ZnWS4 (P2/c)

ZnWS4 was built from ZnWO4 (P2/c) by replacing O by S.

We optimised the atoms and lattice with plane-wave PBEsol in VASP, keeping the symmetry. For comparison we relaxed it with the machine-learned potential PET-OMAD-S and r2SCAN (GPAW).

Computing times, on virtual CPUs of a shared Intel Xeon server
Method | k-points | One run
PBEsol (VASP) | 4×4×4 | not given
r2SCAN (GPAW) | 4×4×4 | 7.1 min on 8 CPUs
HSE06 (VASP) | 2×2×2 | not given
PET-OMAD-S | n/a | under 1 s on 1 CPU
One run is the wall time to compute the 12-atom cell from scratch, at fixed geometry with those k-points, plus any analysis of its bands, orbitals and charges, which differs between methods.

The cell's proportions changed by 24% as it relaxed. The formation energy's elemental references include the S8 molecule.

Property | PBEsol | PET-OMAD-S | r2SCAN
Formation energy (eV/atom) | −0.390 | n/a | −0.525
Volume per atom (Å³) | 20.39 | 20.84 | 21.53
Bulk modulus (GPa) | 27 | 24 | n/a
Shear modulus (GPa) | 17 | 13 | n/a
Debye temperature from elasticity (K) | 218 | 190 | n/a
Highest TO phonon at Γ (cm⁻¹) | 445 | 440 | n/a

It has no band gap in PBEsol.

At 0 K, PBEsol finds no imaginary vibration at the zone centre.

The crystal is monoclinic (P2/c). Its primitive cell in POSCAR format:
ZnWS4
1.0
5.5051 0 -0.2717
0 7.8338 0
-0.3439 0 5.6902
S Zn W
8 2 2
Direct
0.232 0.1398 0.0744
0.768 0.8602 0.9256
0.768 0.1398 0.4256
0.232 0.8602 0.5744
0.2742 0.4202 0.5502
0.7258 0.5798 0.4498
0.7258 0.4202 0.9498
0.2742 0.5798 0.0502
0 0.2625 0.75
0 0.7375 0.25
0.5 0.6768 0.75
0.5 0.3232 0.25

Zn has 4 S at 2.34 Å; W has 6 S at 2.22 to 2.56 Å.